Relaxed structures: Hf2ZrAgN

In Hf2ZrAgN, every Ag atom was replaced by Li or Cu. Each began in the structure of Hf2ZrAgN, and the atoms and the lattice relaxed within its symmetry.

Hf2ZrAgN (P4/mmm), relaxed in LDA (VASP):
{"group": "P4/mmm", "cell": {"a": 4.335, "c": 4.399}, "sites": [["Ag", "1c", 0.5, 0.5, 0], ["Hf", "2e", 0, 0.5, 0.5], ["N", "1b", 0, 0, 0.5], ["Zr", "1a", 0, 0, 0]]}

Hf2ZrAgN (P4/mmm), relaxed in r2SCAN-L (VASP):
{"group": "P4/mmm", "cell": {"a": 4.406, "c": 4.477}, "sites": [["Ag", "1c", 0.5, 0.5, 0], ["Hf", "2e", 0, 0.5, 0.5], ["N", "1b", 0, 0, 0.5], ["Zr", "1a", 0, 0, 0]]}

Hf2ZrAgN (P4/mmm), relaxed in r2SCAN+SOC (our DFT code):
{"group": "P4/mmm", "cell": {"a": 4.401, "c": 4.466}, "sites": [["Ag", "1c", 0.5, 0.5, 0], ["Hf", "2e", 0, 0.5, 0.5], ["N", "1b", 0, 0, 0.5], ["Zr", "1a", 0, 0, 0]]}

Hf2ZrAgN (P4/mmm), relaxed in HISS (our DFT code):
{"group": "P4/mmm", "cell": {"a": 4.404, "c": 4.448}, "sites": [["Ag", "1c", 0.5, 0.5, 0], ["Hf", "2e", 0, 0.5, 0.5], ["N", "1b", 0, 0, 0.5], ["Zr", "1a", 0, 0, 0]]}

Hf2ZrAgN (P4/mmm), relaxed in HSE06 (our DFT code):
{"group": "P4/mmm", "cell": {"a": 4.412, "c": 4.454}, "sites": [["Ag", "1c", 0.5, 0.5, 0], ["Hf", "2e", 0, 0.5, 0.5], ["N", "1b", 0, 0, 0.5], ["Zr", "1a", 0, 0, 0]]}

Hf2ZrLiN (P4/mmm), unstable to distortion according to a learned potential, relaxed in PBEsol (our DFT code):
{"group": "P4/mmm", "cell": {"a": 4.376, "c": 4.46}, "sites": [["Hf", "2e", 0, 0.5, 0.5], ["Li", "1c", 0.5, 0.5, 0], ["N", "1b", 0, 0, 0.5], ["Zr", "1a", 0, 0, 0]]}

Hf2ZrLiN (P4/mmm), unstable to distortion according to a learned potential, relaxed in LDA (VASP):
{"group": "P4/mmm", "cell": {"a": 4.335, "c": 4.432}, "sites": [["Hf", "2e", 0, 0.5, 0.5], ["Li", "1c", 0.5, 0.5, 0], ["N", "1b", 0, 0, 0.5], ["Zr", "1a", 0, 0, 0]]}

Hf2ZrLiN (P4/mmm), unstable to distortion according to a learned potential, relaxed in r2SCAN-L (VASP):
{"group": "P4/mmm", "cell": {"a": 4.398, "c": 4.511}, "sites": [["Hf", "2e", 0, 0.5, 0.5], ["Li", "1c", 0.5, 0.5, 0], ["N", "1b", 0, 0, 0.5], ["Zr", "1a", 0, 0, 0]]}

Hf2ZrLiN (P4/mmm), unstable to distortion according to a learned potential, relaxed in r2SCAN+SOC (our DFT code):
{"group": "P4/mmm", "cell": {"a": 4.4, "c": 4.502}, "sites": [["Hf", "2e", 0, 0.5, 0.5], ["Li", "1c", 0.5, 0.5, 0], ["N", "1b", 0, 0, 0.5], ["Zr", "1a", 0, 0, 0]]}

Hf2ZrLiN (P4/mmm), unstable to distortion according to a learned potential, relaxed in HISS (our DFT code):
{"group": "P4/mmm", "cell": {"a": 4.404, "c": 4.475}, "sites": [["Hf", "2e", 0, 0.5, 0.5], ["Li", "1c", 0.5, 0.5, 0], ["N", "1b", 0, 0, 0.5], ["Zr", "1a", 0, 0, 0]]}

Hf2ZrLiN (P4/mmm), unstable to distortion according to a learned potential, relaxed in HSE06 (our DFT code):
{"group": "P4/mmm", "cell": {"a": 4.411, "c": 4.481}, "sites": [["Hf", "2e", 0, 0.5, 0.5], ["Li", "1c", 0.5, 0.5, 0], ["N", "1b", 0, 0, 0.5], ["Zr", "1a", 0, 0, 0]]}

Hf2ZrCuN (P4/mmm), unstable to distortion according to a learned potential, relaxed in PBEsol (our DFT code):
{"group": "P4/mmm", "cell": {"a": 4.323, "c": 4.376}, "sites": [["Cu", "1c", 0.5, 0.5, 0], ["Hf", "2e", 0, 0.5, 0.5], ["N", "1b", 0, 0, 0.5], ["Zr", "1a", 0, 0, 0]]}

Hf2ZrCuN (P4/mmm), unstable to distortion according to a learned potential, relaxed in LDA (VASP):
{"group": "P4/mmm", "cell": {"a": 4.284, "c": 4.35}, "sites": [["Cu", "1c", 0.5, 0.5, 0], ["Hf", "2e", 0, 0.5, 0.5], ["N", "1b", 0, 0, 0.5], ["Zr", "1a", 0, 0, 0]]}

Hf2ZrCuN (P4/mmm), unstable to distortion according to a learned potential, relaxed in r2SCAN-L (VASP):
{"group": "P4/mmm", "cell": {"a": 4.35, "c": 4.42}, "sites": [["Cu", "1c", 0.5, 0.5, 0], ["Hf", "2e", 0, 0.5, 0.5], ["N", "1b", 0, 0, 0.5], ["Zr", "1a", 0, 0, 0]]}

Hf2ZrCuN (P4/mmm), unstable to distortion according to a learned potential, relaxed in r2SCAN+SOC (our DFT code):
{"group": "P4/mmm", "cell": {"a": 4.345, "c": 4.41}, "sites": [["Cu", "1c", 0.5, 0.5, 0], ["Hf", "2e", 0, 0.5, 0.5], ["N", "1b", 0, 0, 0.5], ["Zr", "1a", 0, 0, 0]]}

Hf2ZrCuN (P4/mmm), unstable to distortion according to a learned potential, relaxed in HISS (our DFT code):
{"group": "P4/mmm", "cell": {"a": 4.352, "c": 4.398}, "sites": [["Cu", "1c", 0.5, 0.5, 0], ["Hf", "2e", 0, 0.5, 0.5], ["N", "1b", 0, 0, 0.5], ["Zr", "1a", 0, 0, 0]]}

Hf2ZrCuN (P4/mmm), unstable to distortion according to a learned potential, relaxed in HSE06 (our DFT code):
{"group": "P4/mmm", "cell": {"a": 4.36, "c": 4.405}, "sites": [["Cu", "1c", 0.5, 0.5, 0], ["Hf", "2e", 0, 0.5, 0.5], ["N", "1b", 0, 0, 0.5], ["Zr", "1a", 0, 0, 0]]}

Hf2ZrCuN (P4/mmm), held on the lattice of Hf2ZrAgN, relaxed in r2SCAN (our DFT code):
{"group": "P4/mmm", "cell": {"a": 4.404, "c": 4.465}, "sites": [["Cu", "1c", 0.5, 0.5, 0], ["Hf", "2e", 0, 0.5, 0.5], ["N", "1b", 0, 0, 0.5], ["Zr", "1a", 0, 0, 0]]}

Hf2ZrCuN (P4/mmm), held on the lattice of Hf2ZrAgN, relaxed in PBEsol (our DFT code):
{"group": "P4/mmm", "cell": {"a": 4.376, "c": 4.427}, "sites": [["Cu", "1c", 0.5, 0.5, 0], ["Hf", "2e", 0, 0.5, 0.5], ["N", "1b", 0, 0, 0.5], ["Zr", "1a", 0, 0, 0]]}

Hf2ZrCuN (P4/mmm), held on the lattice of Hf2ZrAgN, relaxed in LDA (VASP):
{"group": "P4/mmm", "cell": {"a": 4.336, "c": 4.398}, "sites": [["Cu", "1c", 0.5, 0.5, 0], ["Hf", "2e", 0, 0.5, 0.5], ["N", "1b", 0, 0, 0.5], ["Zr", "1a", 0, 0, 0]]}

Hf2ZrCuN (P4/mmm), held on the lattice of Hf2ZrAgN, relaxed in r2SCAN-L (VASP):
{"group": "P4/mmm", "cell": {"a": 4.406, "c": 4.476}, "sites": [["Cu", "1c", 0.5, 0.5, 0], ["Hf", "2e", 0, 0.5, 0.5], ["N", "1b", 0, 0, 0.5], ["Zr", "1a", 0, 0, 0]]}

Hf2ZrCuN (P4/mmm), held on the lattice of Hf2ZrAgN, relaxed in r2SCAN+SOC (our DFT code):
{"group": "P4/mmm", "cell": {"a": 4.401, "c": 4.466}, "sites": [["Cu", "1c", 0.5, 0.5, 0], ["Hf", "2e", 0, 0.5, 0.5], ["N", "1b", 0, 0, 0.5], ["Zr", "1a", 0, 0, 0]]}

Hf2ZrCuN (P4/mmm), held on the lattice of Hf2ZrAgN, relaxed in HISS (our DFT code):
{"group": "P4/mmm", "cell": {"a": 4.404, "c": 4.449}, "sites": [["Cu", "1c", 0.5, 0.5, 0], ["Hf", "2e", 0, 0.5, 0.5], ["N", "1b", 0, 0, 0.5], ["Zr", "1a", 0, 0, 0]]}

Hf2ZrCuN (P4/mmm), held on the lattice of Hf2ZrAgN, relaxed in HSE06 (our DFT code):
{"group": "P4/mmm", "cell": {"a": 4.412, "c": 4.454}, "sites": [["Cu", "1c", 0.5, 0.5, 0], ["Hf", "2e", 0, 0.5, 0.5], ["N", "1b", 0, 0, 0.5], ["Zr", "1a", 0, 0, 0]]}
